Relaxed structures: FeB

Films of FeB were cut with (001) or (010) faces. Each has the bulk's composition, and bare surfaces. The in-plane lattice was held at the bulk's, and all atoms relaxed.

The (001) surface of FeB (Pnma), 9.9 Å film, spin-polarized, relaxed in PBEsol (GPAW):
20
Lattice="5.3491 0 0 0 2.9423 0 0 0 21.8771" pbc="T T F"
B 2.916 0.736 6.48
Fe 4.372 2.207 6.551
B 2.38 2.207 7.1
Fe 0.991 0.736 7.44
Fe 3.653 0.736 8.459
B 5.196 2.207 8.499
B 0.213 0.736 9.442
Fe 1.772 2.207 9.397
B 2.871 0.736 10.473
Fe 4.37 2.207 10.463
Fe 0.979 0.736 11.414
B 2.479 2.207 11.404
B 5.136 2.207 12.435
Fe 3.577 0.736 12.481
B 0.153 0.736 13.378
Fe 1.696 2.207 13.419
Fe 4.359 2.207 14.437
B 2.969 0.736 14.777
Fe 0.977 0.736 15.326
B 2.433 2.207 15.397

The (010) surface of FeB (Pnma), 8.8 Å film, spin-polarized, relaxed in PBEsol (GPAW):
24
Lattice="3.9689 0 0 0 5.3491 0 0 0 20.352" pbc="T T F"
B 1.54 2.476 6.525
B 0.444 5.151 6.525
Fe 3.529 1.735 6.597
Fe 2.424 4.409 6.597
Fe 1.486 0.946 7.937
Fe 0.498 3.621 7.937
B 3.471 0.194 7.967
B 2.482 2.869 7.967
Fe 3.487 1.719 9.425
B 1.508 2.485 9.446
Fe 2.467 4.394 9.425
B 0.477 5.159 9.446
B 3.492 0.19 10.906
Fe 1.502 0.955 10.927
B 2.461 2.865 10.906
Fe 0.482 3.63 10.927
Fe 3.471 1.728 12.415
B 1.487 2.48 12.385
Fe 2.483 4.403 12.415
B 0.498 5.155 12.385
B 3.525 0.199 13.827
Fe 1.545 0.94 13.755
B 2.429 2.873 13.827
Fe 0.44 3.614 13.755
